Relaxed structures: Pb4SeTe3

In Pb4SeTe3, every Pb atom was replaced by Cd, Sn, Eu or Hg. Each began in the structure of Pb4SeTe3, and the atoms and the lattice relaxed within its symmetry.

Pb4SeTe3 (R-3m), relaxed in PBEsol (SIESTA):
{"group": "R-3m", "cell": {"a": 4.518, "c": 44.219}, "sites": [["Pb", "6c", 0, 0, 0.1288], ["Pb", "6c", 0, 0, 0.3762], ["Se", "3b", 0, 0, 0.5], ["Te", "3a", 0, 0, 0], ["Te", "6c", 0, 0, 0.2476]]}

Cd4SeTe3 (R-3m), unstable to distortion according to a learned potential, relaxed in PBE (VASP):
{"group": "R-3m", "cell": {"a": 4.249, "c": 42.227}, "sites": [["Cd", "6c", 0, 0, 0.129], ["Cd", "6c", 0, 0, 0.3765], ["Se", "3b", 0, 0, 0.5], ["Te", "3a", 0, 0, 0], ["Te", "6c", 0, 0, 0.2477]]}

Sn4SeTe3 (R-3m), relaxed in PBE (VASP):
{"group": "R-3m", "cell": {"a": 4.471, "c": 43.729}, "sites": [["Se", "3b", 0, 0, 0.5], ["Sn", "6c", 0, 0, 0.1291], ["Sn", "6c", 0, 0, 0.3763], ["Te", "3a", 0, 0, 0], ["Te", "6c", 0, 0, 0.2474]]}

Sn4SeTe3 (R-3m), relaxed in PBEsol (SIESTA):
{"group": "R-3m", "cell": {"a": 4.418, "c": 43.166}, "sites": [["Se", "3b", 0, 0, 0.5], ["Sn", "6c", 0, 0, 0.1289], ["Sn", "6c", 0, 0, 0.3763], ["Te", "3a", 0, 0, 0], ["Te", "6c", 0, 0, 0.2474]]}

Hg4SeTe3 (R-3m), held on the lattice of Pb4SeTe3, relaxed in PBE (VASP):
{"group": "R-3m", "cell": {"a": 4.58, "c": 44.88}, "sites": [["Hg", "6c", 0, 0, 0.1292], ["Hg", "6c", 0, 0, 0.3772], ["Se", "3b", 0, 0, 0.5], ["Te", "3a", 0, 0, 0], ["Te", "6c", 0, 0, 0.2497]]}

Hg4SeTe3 (R-3m), held on the lattice of Pb4SeTe3, relaxed in PBEsol (SIESTA):
{"group": "R-3m", "cell": {"a": 4.519, "c": 44.203}, "sites": [["Hg", "6c", 0, 0, 0.1295], ["Hg", "6c", 0, 0, 0.3771], ["Se", "3b", 0, 0, 0.5], ["Te", "3a", 0, 0, 0], ["Te", "6c", 0, 0, 0.2486]]}
